Relaxed structures: NbWTe4

In NbWTe4, one Nb atom in 4 was replaced by Al, Sc or Sb. All runs used one cell of 24 atoms, in which the atoms and the lattice relaxed.

Al substituting for Nb in NbWTe4 (P-6m2), 1 in 4, relaxed in rev-vdW-DF2 (VASP):
{"group": "P-6m2", "cell": {"a": 7.19, "c": 14.129}, "sites": [["Al", "1a", 0, 0, 0], ["Nb", "3j", 0.0108, 0.5054, 0], ["Te", "2g", 0, 0, 0.3729], ["Te", "2i", "2/3", "1/3", 0.1286], ["Te", "6n", 0.1691, 0.3383, 0.136], ["Te", "6n", 0.5001, 0.0001, 0.3725], ["W", "1f", "2/3", "1/3", 0.5], ["W", "3k", 0.1669, 0.3338, 0.5]]}

Sc substituting for Nb in NbWTe4 (P-6m2), 1 in 4, relaxed in rev-vdW-DF2 (VASP):
{"group": "P-6m2", "cell": {"a": 7.243, "c": 13.996}, "sites": [["Nb", "3j", 0.0148, 0.5074, 0], ["Sc", "1a", 0, 0, 0], ["Te", "2g", 0, 0, 0.3726], ["Te", "2i", "2/3", "1/3", 0.1274], ["Te", "6n", 0.1692, 0.3384, 0.1371], ["Te", "6n", 0.5001, 0.0002, 0.372], ["W", "1f", "2/3", "1/3", 0.5], ["W", "3k", 0.1671, 0.3343, 0.5]]}

Sb substituting for Nb in NbWTe4 (P-6m2), 1 in 4, relaxed in rev-vdW-DF2 (VASP):
24
Lattice="7.1572 -0.0031 0 -3.5813 6.2011 0 0 0 14.7312" pbc="T T T"
Te 3.483 4.194 1.782
Te 5.162 1.17 1.912
Te -0.15 4.243 1.869
Te 2.14 0.801 2.424
Te 1.798 5.157 5.532
Te 0.029 2.046 5.554
Te 3.609 2.063 5.572
Te -1.777 5.132 5.571
W 1.815 1.011 7.363
W 5.398 1.005 7.363
W 0.034 4.114 7.363
W 3.569 4.132 7.363
Te 0.029 2.046 9.172
Te 3.609 2.063 9.154
Te -1.777 5.132 9.155
Te 1.798 5.157 9.194
Te 2.14 0.801 12.302
Te 5.162 1.17 12.815
Te -0.15 4.243 12.858
Te 3.483 4.194 12.945
Sb 0.218 1.784 14.729
Nb 3.203 1.895 14.729
Nb 1.686 5.292 14.729
Nb -1.812 5.526 14.729
